CdMg3S2Se2 (P3m1)

CdMg3S2Se2 was modelled from CdZn3S2Se2 (P3m1; itself made from ZnS by substitution) by replacing Zn by Mg.

Method
PBEsol: plane-wave DFT (VASP), gave the structure
HSE06@PBE: hybrid DFT (GPAW), at the PBEsol geometry
PET-OMAD-S: machine-learned potential, relaxed for itself

Computing times, on virtual CPUs of a shared server
Method | k-points | One run
PBEsol (VASP) | 10×10×3 | not given
HSE06@PBE (GPAW) | 6×6×2 | 3.9 min on 4 CPUs
PET-OMAD-S | n/a | under 1 s on 1 CPU
One run is the wall time to compute the 8-atom cell from scratch, at fixed geometry with those k-points, plus any analysis of its bands, orbitals and charges, which differs between methods.

The formation energy's elemental references include the S8 molecule.

Structure
The crystal is trigonal (P3m1). Its primitive cell in JSON:
{"lattice_angstrom": [[2.0714, -3.5878, 0.0], [-4.1428, 0.0, 0.0], [0.0, 0.0, -13.3601]], "species": ["S", "S", "Mg", "Mg", "Mg", "Se", "Se", "Cd"], "fractional": [[0.3333, 0.6667, 0.8124], [0.3333, 0.6667, 0.3035], [0.3333, 0.6667, 0.9955], [0.6667, 0.3333, 0.7623], [0.6667, 0.3333, 0.2538], [0.6667, 0.3333, 0.5689], [0.6667, 0.3333, 0.0607], [0.3333, 0.6667, 0.4928]]}

Properties
Method | Band gap (eV) | Formation energy (eV/atom) | Volume per atom (Å³) | Bulk modulus (GPa)
PBEsol | 1.67 | −1.133 | 24.82 | n/a
HSE06@PBE | 2.64 | n/a | n/a | n/a
PET-OMAD-S | n/a | −1.137 | 24.80 | 51

In PBEsol the gap is direct; the valence edge is mainly Se p; the conduction edge is mainly Se s, Cd s and S s. Local-orbital PBEsol in the program CP2K has no result, as it failed a test of convergence.

Stability
At 0 K, PET-OMAD-S finds no imaginary vibration in a supercell of 32 atoms.